Relaxed structures: Ta5Nb

A uniaxial stress strained Ta5Nb along [0001]. Positive strain is tensile. Indices refer to the conventional cell of the ordered crystal (P-3m1). On the cubic axes of the simpler crystal in which Nb and Ta aren't told apart, [0001] is of the type <111>. The atoms and the rest of the lattice relaxed, so that the only stress is the imposed one.

Ta5Nb (P-3m1), -1.5% uniaxial strain along [0001], relaxed in r2SCAN (VASP):
{"group": "P-3m1", "cell": {"a": 4.707, "c": 5.629}, "sites": [["Nb", "1b", 0, 0, 0.5], ["Ta", "1a", 0, 0, 0], ["Ta", "2d", "1/3", "2/3", 0.1588], ["Ta", "2d", "1/3", "2/3", 0.6613]]}

Ta5Nb (P-3m1), -1.5% uniaxial strain along [0001], relaxed in PBEsol (VASP):
{"group": "P-3m1", "cell": {"a": 4.666, "c": 5.593}, "sites": [["Nb", "1b", 0, 0, 0.5], ["Ta", "1a", 0, 0, 0], ["Ta", "2d", "1/3", "2/3", 0.1597], ["Ta", "2d", "1/3", "2/3", 0.6615]]}

Ta5Nb (P-3m1), -0.75% uniaxial strain along [0001], relaxed in r2SCAN (VASP):
{"group": "P-3m1", "cell": {"a": 4.695, "c": 5.672}, "sites": [["Nb", "1b", 0, 0, 0.5], ["Ta", "1a", 0, 0, 0], ["Ta", "2d", "1/3", "2/3", 0.1589], ["Ta", "2d", "1/3", "2/3", 0.6613]]}

Ta5Nb (P-3m1), -0.75% uniaxial strain along [0001], relaxed in PBEsol (VASP):
{"group": "P-3m1", "cell": {"a": 4.654, "c": 5.635}, "sites": [["Nb", "1b", 0, 0, 0.5], ["Ta", "1a", 0, 0, 0], ["Ta", "2d", "1/3", "2/3", 0.1599], ["Ta", "2d", "1/3", "2/3", 0.6617]]}

Ta5Nb (P-3m1), +0.75% uniaxial strain along [0001], relaxed in r2SCAN (VASP):
{"group": "P-3m1", "cell": {"a": 4.671, "c": 5.758}, "sites": [["Nb", "1b", 0, 0, 0.5], ["Ta", "1a", 0, 0, 0], ["Ta", "2d", "1/3", "2/3", 0.1591], ["Ta", "2d", "1/3", "2/3", 0.6614]]}

Ta5Nb (P-3m1), +0.75% uniaxial strain along [0001], relaxed in PBEsol (VASP):
{"group": "P-3m1", "cell": {"a": 4.628, "c": 5.72}, "sites": [["Nb", "1b", 0, 0, 0.5], ["Ta", "1a", 0, 0, 0], ["Ta", "2d", "1/3", "2/3", 0.1604], ["Ta", "2d", "1/3", "2/3", 0.662]]}

Ta5Nb (P-3m1), +1.5% uniaxial strain along [0001], relaxed in r2SCAN (VASP):
{"group": "P-3m1", "cell": {"a": 4.66, "c": 5.801}, "sites": [["Nb", "1b", 0, 0, 0.5], ["Ta", "1a", 0, 0, 0], ["Ta", "2d", "1/3", "2/3", 0.1592], ["Ta", "2d", "1/3", "2/3", 0.6615]]}

Ta5Nb (P-3m1), +1.5% uniaxial strain along [0001], relaxed in PBEsol (VASP):
{"group": "P-3m1", "cell": {"a": 4.616, "c": 5.763}, "sites": [["Nb", "1b", 0, 0, 0.5], ["Ta", "1a", 0, 0, 0], ["Ta", "2d", "1/3", "2/3", 0.1606], ["Ta", "2d", "1/3", "2/3", 0.6621]]}

Ta5Nb (P-3m1), +1.5% uniaxial strain along [0001], other dimensions held, relaxed in r2SCAN (VASP):
{"group": "P-3m1", "cell": {"a": 4.683, "c": 5.801}, "sites": [["Nb", "1b", 0, 0, 0.5], ["Ta", "1a", 0, 0, 0], ["Ta", "2d", "1/3", "2/3", 0.159], ["Ta", "2d", "1/3", "2/3", 0.6616]]}

Ta5Nb (P-3m1), +1.5% uniaxial strain along [0001], other dimensions held, relaxed in PBEsol (VASP):
{"group": "P-3m1", "cell": {"a": 4.641, "c": 5.763}, "sites": [["Nb", "1b", 0, 0, 0.5], ["Ta", "1a", 0, 0, 0], ["Ta", "2d", "1/3", "2/3", 0.1604], ["Ta", "2d", "1/3", "2/3", 0.6621]]}
